Relaxed structures: CuInSn

One point defect at a time was put into CuInSn: Cu-on-In antisite; Cu-on-Sn antisite. The perfect cell has 24 atoms. Its lattice was held, and the atoms relaxed.

A neutral Cu-on-In antisite in CuInSn (P4/nmm), 24-atom cell, relaxed in r2SCAN (VASP):
{"group": "I-4m2", "cell": {"a": 8.975, "c": 12.786}, "sites": [["Cu", "2b", 0, 0, 0.5], ["Cu", "8i", 0, 0.245, 0.8718], ["Cu", "8i", 0, 0.2495, 0.3778], ["In", "2a", 0, 0, 0], ["In", "4f", 0, 0.5, 0.5019], ["In", "8g", 0.2427, 0.2427, 0.5], ["Sn", "2c", 0, 0.5, 0.25], ["Sn", "2d", 0, 0.5, 0.75], ["Sn", "4e", 0, 0, 0.2648], ["Sn", "8h", 0.2488, 0.2512, 0.25]]}

A neutral Cu-on-In antisite in CuInSn (P4/nmm), 24-atom cell, relaxed in PBEsol (VASP):
{"group": "I-4m2", "cell": {"a": 8.927, "c": 12.706}, "sites": [["Cu", "2b", 0, 0, 0.5], ["Cu", "8i", 0, 0.2455, 0.8724], ["Cu", "8i", 0, 0.2491, 0.3776], ["In", "2a", 0, 0, 0], ["In", "4f", 0, 0.5, 0.5016], ["In", "8g", 0.2421, 0.2421, 0.5], ["Sn", "2c", 0, 0.5, 0.25], ["Sn", "2d", 0, 0.5, 0.75], ["Sn", "4e", 0, 0, 0.2642], ["Sn", "8h", 0.249, 0.251, 0.25]]}

A neutral Cu-on-Sn antisite in CuInSn (P4/nmm), 24-atom cell, relaxed in r2SCAN (VASP):
{"group": "I-4m2", "cell": {"a": 8.975, "c": 12.786}, "sites": [["Cu", "2a", 0, 0, 0], ["Cu", "8i", 0, 0.2452, 0.1261], ["Cu", "8i", 0, 0.2511, 0.6187], ["In", "2c", 0, 0.5, 0.25], ["In", "2d", 0, 0.5, 0.75], ["In", "4e", 0, 0, 0.2448], ["In", "8h", 0.2484, 0.2516, 0.75], ["Sn", "2b", 0, 0, 0.5], ["Sn", "4f", 0, 0.5, 0.0033], ["Sn", "8g", 0.2354, 0.2354, 0]]}

A neutral Cu-on-Sn antisite in CuInSn (P4/nmm), 24-atom cell, relaxed in PBEsol (VASP):
{"group": "I-4m2", "cell": {"a": 8.927, "c": 12.706}, "sites": [["Cu", "2a", 0, 0, 0], ["Cu", "8i", 0, 0.2455, 0.126], ["Cu", "8i", 0, 0.2508, 0.6191], ["In", "2c", 0, 0.5, 0.25], ["In", "2d", 0, 0.5, 0.75], ["In", "4e", 0, 0, 0.244], ["In", "8h", 0.2485, 0.2515, 0.75], ["Sn", "2b", 0, 0, 0.5], ["Sn", "4f", 0, 0.5, 0.0029], ["Sn", "8g", 0.2353, 0.2353, 0]]}
